Relaxed structures: Ag2CuO3

A uniaxial stress strained Ag2CuO3 along [100]. Positive strain is tensile. Indices refer to the conventional cell of the ordered crystal (C2/c). The atoms and the rest of the lattice relaxed, so that the only stress is the imposed one.

Ag2CuO3 (C2/c), +1.5% uniaxial strain along [100], relaxed in PBEsol (VASP):
{"group": "C2/c", "cell": {"a": 11.684, "b": 4.511, "c": 6.674, "beta": 117.54}, "sites": [["Ag", "8f", 0.1656, 0.0152, 0.8349], ["Cu", "4b", 0, 0.5, 0], ["O", "4e", 0, 0.2925, 0.75], ["O", "8f", 0.1549, 0.291, 0.5688]]}

Ag2CuO3 (C2/c), +3% uniaxial strain along [100], relaxed in PBEsol (VASP):
{"group": "C2/c", "cell": {"a": 11.859, "b": 4.454, "c": 6.62, "beta": 117.04}, "sites": [["Ag", "8f", 0.1659, 0.0147, 0.8352], ["Cu", "4b", 0, 0.5, 0], ["O", "4e", 0, 0.2849, 0.75], ["O", "8f", 0.155, 0.2982, 0.5692]]}

Ag2CuO3 (C2/c), +4.5% uniaxial strain along [100], relaxed in PBEsol (VASP):
{"group": "C2/c", "cell": {"a": 12.035, "b": 4.381, "c": 6.583, "beta": 116.48}, "sites": [["Ag", "8f", 0.1661, 0.0138, 0.8353], ["Cu", "4b", 0, 0.5, 0], ["O", "4e", 0, 0.278, 0.75], ["O", "8f", 0.1552, 0.3051, 0.57]]}

Ag2CuO3 (C2/c), +4.5% uniaxial strain along [100], other dimensions held, relaxed in PBEsol (VASP):
{"group": "C2/c", "cell": {"a": 12.029, "b": 4.557, "c": 6.808, "beta": 119.08}, "sites": [["Ag", "8f", 0.1658, 0.013, 0.8371], ["Cu", "4b", 0, 0.5, 0], ["O", "4e", 0, 0.2933, 0.75], ["O", "8f", 0.1544, 0.2883, 0.5726]]}
